Relaxed structures: CsSnBr3

Biaxial strain was applied to CsSnBr3 in the (110) plane. Positive strain is tensile. Indices refer to the conventional cell of the ordered crystal (Pm-3m). The atoms and the rest of the lattice relaxed, so that the only stress is the imposed one.

CsSnBr3 (Pm-3m), unstable to distortion according to a learned potential, relaxed in LDA (CP2K):
{"group": "Pm-3m", "cell": {"a": 5.714}, "sites": [["Br", "3c", 0, 0.5, 0.5], ["Cs", "1a", 0, 0, 0], ["Sn", "1b", 0.5, 0.5, 0.5]]}

CsSnBr3 (Pm-3m), -1% biaxial strain in the (110) plane, relaxed in r2SCAN (VASP):
{"group": "Cmmm", "cell": {"a": 8.179, "b": 8.337, "c": 5.783}, "sites": [["Br", "2b", 0, 0.5, 0], ["Br", "4f", 0.25, 0.25, 0.5], ["Cs", "2a", 0, 0, 0], ["Sn", "2c", 0, 0.5, 0.5]]}

CsSnBr3 (Pm-3m), -1% biaxial strain in the (110) plane, relaxed in PBEsol (GPAW):
{"group": "Cmmm", "cell": {"a": 8.092, "b": 8.251, "c": 5.722}, "sites": [["Br", "2b", 0, 0.5, 0], ["Br", "4f", 0.25, 0.25, 0.5], ["Cs", "2a", 0, 0, 0], ["Sn", "2c", 0, 0.5, 0.5]]}

CsSnBr3 (Pm-3m), -1% biaxial strain in the (110) plane, relaxed in LDA (CP2K):
{"group": "Cmmm", "cell": {"a": 8.001, "b": 8.161, "c": 5.657}, "sites": [["Br", "2b", 0, 0.5, 0], ["Br", "4f", 0.25, 0.25, 0.5], ["Cs", "2a", 0, 0, 0], ["Sn", "2c", 0, 0.5, 0.5]]}

CsSnBr3 (Pm-3m), -0.5% biaxial strain in the (110) plane, relaxed in r2SCAN (VASP):
{"group": "Cmmm", "cell": {"a": 8.22, "b": 8.299, "c": 5.812}, "sites": [["Br", "2b", 0, 0.5, 0], ["Br", "4f", 0.25, 0.25, 0.5], ["Cs", "2a", 0, 0, 0], ["Sn", "2c", 0, 0.5, 0.5]]}

CsSnBr3 (Pm-3m), -0.5% biaxial strain in the (110) plane, relaxed in PBEsol (GPAW):
{"group": "Cmmm", "cell": {"a": 8.133, "b": 8.212, "c": 5.751}, "sites": [["Br", "2b", 0, 0.5, 0], ["Br", "4f", 0.25, 0.25, 0.5], ["Cs", "2a", 0, 0, 0], ["Sn", "2c", 0, 0.5, 0.5]]}

CsSnBr3 (Pm-3m), -0.5% biaxial strain in the (110) plane, relaxed in LDA (CP2K):
{"group": "Cmmm", "cell": {"a": 8.041, "b": 8.121, "c": 5.686}, "sites": [["Br", "2b", 0, 0.5, 0], ["Br", "4f", 0.25, 0.25, 0.5], ["Cs", "2a", 0, 0, 0], ["Sn", "2c", 0, 0.5, 0.5]]}

CsSnBr3 (Pm-3m), +0.5% biaxial strain in the (110) plane, relaxed in r2SCAN (VASP):
{"group": "Cmmm", "cell": {"a": 8.224, "b": 8.303, "c": 5.871}, "sites": [["Br", "2b", 0, 0.5, 0], ["Br", "4f", 0.25, 0.25, 0.5], ["Cs", "2a", 0, 0, 0], ["Sn", "2c", 0, 0.5, 0.5]]}

CsSnBr3 (Pm-3m), +0.5% biaxial strain in the (110) plane, relaxed in PBEsol (GPAW):
{"group": "Cmmm", "cell": {"a": 8.135, "b": 8.214, "c": 5.808}, "sites": [["Br", "2b", 0, 0.5, 0], ["Br", "4f", 0.25, 0.25, 0.5], ["Cs", "2a", 0, 0, 0], ["Sn", "2c", 0, 0.5, 0.5]]}

CsSnBr3 (Pm-3m), +0.5% biaxial strain in the (110) plane, relaxed in LDA (CP2K):
{"group": "Cmmm", "cell": {"a": 8.042, "b": 8.122, "c": 5.743}, "sites": [["Br", "2b", 0, 0.5, 0], ["Br", "4f", 0.25, 0.25, 0.5], ["Cs", "2a", 0, 0, 0], ["Sn", "2c", 0, 0.5, 0.5]]}

CsSnBr3 (Pm-3m), +1% biaxial strain in the (110) plane, relaxed in r2SCAN (VASP):
{"group": "Cmmm", "cell": {"a": 8.188, "b": 8.344, "c": 5.9}, "sites": [["Br", "2b", 0, 0.5, 0], ["Br", "4f", 0.25, 0.25, 0.5], ["Cs", "2a", 0, 0, 0], ["Sn", "2c", 0, 0.5, 0.5]]}

CsSnBr3 (Pm-3m), +1% biaxial strain in the (110) plane, relaxed in PBEsol (GPAW):
{"group": "Cmmm", "cell": {"a": 8.097, "b": 8.255, "c": 5.837}, "sites": [["Br", "2b", 0, 0.5, 0], ["Br", "4f", 0.25, 0.25, 0.5], ["Cs", "2a", 0, 0, 0], ["Sn", "2c", 0, 0.5, 0.5]]}

CsSnBr3 (Pm-3m), +1% biaxial strain in the (110) plane, relaxed in LDA (CP2K):
{"group": "Cmmm", "cell": {"a": 8.004, "b": 8.162, "c": 5.772}, "sites": [["Br", "2b", 0, 0.5, 0], ["Br", "4f", 0.25, 0.25, 0.5], ["Cs", "2a", 0, 0, 0], ["Sn", "2c", 0, 0.5, 0.5]]}

CsSnBr3 (Pm-3m), +1% biaxial strain in the (110) plane, other dimensions held, relaxed in r2SCAN (VASP):
{"group": "Cmmm", "cell": {"a": 8.261, "b": 8.344, "c": 5.9}, "sites": [["Br", "2b", 0, 0.5, 0], ["Br", "4f", 0.25, 0.25, 0.5], ["Cs", "2a", 0, 0, 0], ["Sn", "2c", 0, 0.5, 0.5]]}

CsSnBr3 (Pm-3m), +1% biaxial strain in the (110) plane, other dimensions held, relaxed in PBEsol (GPAW):
{"group": "Cmmm", "cell": {"a": 8.174, "b": 8.255, "c": 5.837}, "sites": [["Br", "2b", 0, 0.5, 0], ["Br", "4f", 0.25, 0.25, 0.5], ["Cs", "2a", 0, 0, 0], ["Sn", "2c", 0, 0.5, 0.5]]}

CsSnBr3 (Pm-3m), +1% biaxial strain in the (110) plane, other dimensions held, relaxed in LDA (CP2K):
{"group": "Cmmm", "cell": {"a": 8.081, "b": 8.162, "c": 5.772}, "sites": [["Br", "2b", 0, 0.5, 0], ["Br", "4f", 0.25, 0.25, 0.5], ["Cs", "2a", 0, 0, 0], ["Sn", "2c", 0, 0.5, 0.5]]}
